Trigonal Nb2CuC from first principles

This crystal was derived from Nb2AuC (R-3m) by replacing Au by Cu.

r2SCAN: meta-GGA DFT (our DFT code), gave the structure
HSE06: hybrid DFT (our DFT code), relaxed for itself
PBEsol: plane-wave DFT (our DFT code), relaxed for itself

Computing times, on virtual CPUs of a shared AMD EPYC server
Method | k-points | One run
r2SCAN (our DFT code) | 12×12×12 | 49 s on 1 CPU
PBEsol (our DFT code) | 12×12×12 | 31 s on 1 CPU
LAK (VASP) | 12×12×12 | not given
HSE06 (our DFT code) | 10×10×10 | 36 s on 6 CPUs
RPA@r2SCAN (VASP) | n/a | not given
One run is the wall time to compute the 4-atom cell from scratch, at fixed geometry with those k-points, plus any analysis of its bands, orbitals and charges, which differs between methods. The RPA's time for a cell covers about twenty starts of its program, on the primitive cell and several k-meshes, which count as one run.

The formation energy's elemental references include diamond-cubic C. HSE06 tends to make a metal's bands too wide and its moments too large, so a GGA is often nearer to measurement. The density of states is a broadened average over interpolated bands, and can be 20% or more from the value at the Fermi level itself.

The crystal is trigonal, R-3m (No. 166, hexagonal axes), with a = 3.129 Å, c = 19.645 Å. Its sites are C 3b (0, 0, 1/2); Nb 6c (0, 0, 0.2287); Cu 3a (0, 0, 0).

Property | r2SCAN | HSE06 | PBEsol
Formation energy (eV/atom) | −0.293 | −0.321 | −0.272
Volume per atom (Å³) | 13.88 | 13.88 | 13.60
Bulk modulus (GPa) | n/a | 170 | 189
Density of states at E_F (states/eV per atom) | 0.59 | 0.47 | 0.60
Shear modulus (GPa) | n/a | 95 | 92
Debye temperature from elasticity (K) | n/a | 479 | 473

It has no band gap in r2SCAN, and the states at the Fermi level are mainly Nb d. It has none in HSE06 either. The machine-learned potential SevenNet-0 disagrees on the shear modulus, giving 51 GPa.

A sample of this composition has been made, with a cell that fits P63/mmc (Ding et al., 2019).

At 0 K, r2SCAN finds no imaginary vibration at the zone centre, though the machine-learned potential SevenNet-0 finds it unstable, with imaginary vibration in a supercell of 16 atoms (down to 32i cm⁻¹). The RPA's numerical error is about 5 meV per atom in a crystal with a clear gap and 15 in one without, or at times three times that, so it doesn't resolve smaller differences. In RPA@r2SCAN (VASP), at the r2SCAN geometry, this crystal's formation energy from the elements is −0.268 eV/atom.